Relaxed structures: Sr2TiRuO6

In Sr2TiRuO6, every Sr atom was replaced by Ca, Ba or Pb. Each began in the structure of Sr2TiRuO6, and the atoms and the lattice relaxed within its symmetry.

Ca2TiRuO6 (P4/mmm), unstable to distortion according to a learned potential, relaxed in PBE (VASP):
{"group": "P4/mmm", "cell": {"a": 5.54, "c": 3.835}, "sites": [["Ca", "2f", 0, 0.5, 0], ["O", "1a", 0, 0, 0], ["O", "1c", 0.5, 0.5, 0], ["O", "4k", 0.2522, 0.2522, 0.5], ["Ru", "1b", 0, 0, 0.5], ["Ti", "1d", 0.5, 0.5, 0.5]]}

Ba2TiRuO6 (P4/mmm), relaxed in PBE (VASP):
{"group": "P4/mmm", "cell": {"a": 5.736, "c": 3.977}, "sites": [["Ba", "2f", 0, 0.5, 0], ["O", "1a", 0, 0, 0], ["O", "1c", 0.5, 0.5, 0], ["O", "4k", 0.2525, 0.2525, 0.5], ["Ru", "1b", 0, 0, 0.5], ["Ti", "1d", 0.5, 0.5, 0.5]]}

Pb2TiRuO6 (P4/mmm), unstable to distortion according to a learned potential, relaxed in PBE (VASP):
{"group": "P4/mmm", "cell": {"a": 5.657, "c": 3.906}, "sites": [["O", "1a", 0, 0, 0], ["O", "1c", 0.5, 0.5, 0], ["O", "4k", 0.2517, 0.2517, 0.5], ["Pb", "2f", 0, 0.5, 0], ["Ru", "1b", 0, 0, 0.5], ["Ti", "1d", 0.5, 0.5, 0.5]]}

Ca2TiRuO6 (P4/mmm), held on the lattice of Sr2TiRuO6, relaxed in PBE (VASP):
{"group": "P4/mmm", "cell": {"a": 5.613, "c": 3.889}, "sites": [["Ca", "2f", 0, 0.5, 0], ["O", "1a", 0, 0, 0], ["O", "1c", 0.5, 0.5, 0], ["O", "4k", 0.2522, 0.2522, 0.5], ["Ru", "1b", 0, 0, 0.5], ["Ti", "1d", 0.5, 0.5, 0.5]]}
